Relaxed structures: Sr2Pt4Ga3Si

In Sr2Pt4Ga3Si, one Ga atom in 9 (4-fold site) was replaced by Zn or Ge. All runs used one cell of 30 atoms, in which the atoms and the lattice relaxed.

Sr2Pt4Ga3Si (C222), relaxed in r2SCAN (doubtful: a reported test of magnetic order or of stability may not show what is said of it):
{"group": "C222", "cell": {"a": 5.931, "b": 6.557, "c": 9.996}, "sites": [["Ga", "2c", 0, 0.5, 0.5], ["Ga", "4k", 0.25, 0.25, 0.1267], ["Pt", "2a", 0, 0, 0], ["Pt", "2b", 0, 0.5, 0], ["Pt", "4k", 0.25, 0.25, 0.3829], ["Si", "2d", 0, 0, 0.5], ["Sr", "4k", 0.25, 0.25, 0.7493]]}

Sr2Pt4Ga3Si (C222), relaxed in PBEsol (doubtful: a reported test of magnetic order or of stability may not show what is said of it):
{"group": "C222", "cell": {"a": 5.9, "b": 6.495, "c": 9.96}, "sites": [["Ga", "2c", 0, 0.5, 0.5], ["Ga", "4k", 0.25, 0.25, 0.1274], ["Pt", "2a", 0, 0, 0], ["Pt", "2b", 0, 0.5, 0], ["Pt", "4k", 0.25, 0.25, 0.3821], ["Si", "2d", 0, 0, 0.5], ["Sr", "4k", 0.25, 0.25, 0.7497]]}

Zn substituting for Ga (4-fold site) in Sr2Pt4Ga3Si (C222), 1 in 9, relaxed in r2SCAN (doubtful: a reported test of magnetic order or of stability may not show what is said of it):
{"group": "C222", "cell": {"a": 6.608, "b": 17.783, "c": 9.917}, "sites": [["Ga", "4h", 0, 0.168, 0.5], ["Ga", "4k", 0.25, 0.25, 0.1255], ["Ga", "8l", 0.2497, 0.4169, 0.8735], ["Pt", "2a", 0, 0, 0], ["Pt", "2b", 0, 0.5, 0], ["Pt", "4g", 0, 0.1663, 0], ["Pt", "4g", 0, 0.3335, 0], ["Pt", "4k", 0.25, 0.25, 0.3831], ["Pt", "8l", 0.2475, 0.0845, 0.6157], ["Si", "2d", 0, 0, 0.5], ["Si", "4h", 0, 0.3345, 0.5], ["Sr", "4k", 0.25, 0.25, 0.7506], ["Sr", "8l", 0.2498, 0.4169, 0.251], ["Zn", "2c", 0, 0.5, 0.5]]}

Zn substituting for Ga (4-fold site) in Sr2Pt4Ga3Si (C222), 1 in 9, relaxed in PBEsol (doubtful: a reported test of magnetic order or of stability may not show what is said of it):
{"group": "C222", "cell": {"a": 6.54, "b": 17.666, "c": 9.902}, "sites": [["Ga", "4h", 0, 0.1678, 0.5], ["Ga", "4k", 0.25, 0.25, 0.127], ["Ga", "8l", 0.2498, 0.4168, 0.8721], ["Pt", "2a", 0, 0, 0], ["Pt", "2b", 0, 0.5, 0], ["Pt", "4g", 0, 0.1664, 0], ["Pt", "4g", 0, 0.3335, 0], ["Pt", "4k", 0.25, 0.25, 0.3825], ["Pt", "8l", 0.2475, 0.0842, 0.6166], ["Si", "2d", 0, 0, 0.5], ["Si", "4h", 0, 0.3345, 0.5], ["Sr", "4k", 0.25, 0.25, 0.7505], ["Sr", "8l", 0.2495, 0.4169, 0.2511], ["Zn", "2c", 0, 0.5, 0.5]]}

Ge substituting for Ga (4-fold site) in Sr2Pt4Ga3Si (C222), 1 in 9, relaxed in r2SCAN (doubtful: a reported test of magnetic order or of stability may not show what is said of it):
{"group": "C222", "cell": {"a": 6.547, "b": 17.82, "c": 9.999}, "sites": [["Ga", "4h", 0, 0.1656, 0.5], ["Ga", "4k", 0.25, 0.25, 0.1261], ["Ga", "8l", 0.2492, 0.0834, 0.874], ["Ge", "2c", 0, 0.5, 0.5], ["Pt", "2a", 0, 0, 0], ["Pt", "2b", 0, 0.5, 0], ["Pt", "4g", 0, 0.1669, 0], ["Pt", "4g", 0, 0.3334, 0], ["Pt", "4k", 0.25, 0.25, 0.3825], ["Pt", "8l", 0.2482, 0.4169, 0.6167], ["Si", "2d", 0, 0, 0.5], ["Si", "4h", 0, 0.3315, 0.5], ["Sr", "4k", 0.25, 0.25, 0.7496], ["Sr", "8l", 0.2484, 0.4168, 0.2513]]}

Ge substituting for Ga (4-fold site) in Sr2Pt4Ga3Si (C222), 1 in 9, relaxed in PBEsol (doubtful: a reported test of magnetic order or of stability may not show what is said of it):
{"group": "C222", "cell": {"a": 6.464, "b": 17.718, "c": 9.995}, "sites": [["Ga", "4h", 0, 0.1658, 0.5], ["Ga", "4k", 0.25, 0.25, 0.1278], ["Ga", "8l", 0.2493, 0.0834, 0.8722], ["Ge", "2c", 0, 0.5, 0.5], ["Pt", "2a", 0, 0, 0], ["Pt", "2b", 0, 0.5, 0], ["Pt", "4g", 0, 0.1668, 0], ["Pt", "4g", 0, 0.3334, 0], ["Pt", "4k", 0.25, 0.25, 0.3815], ["Pt", "8l", 0.248, 0.4169, 0.6177], ["Si", "2d", 0, 0, 0.5], ["Si", "4h", 0, 0.3317, 0.5], ["Sr", "4k", 0.25, 0.25, 0.7495], ["Sr", "8l", 0.2489, 0.4168, 0.2512]]}
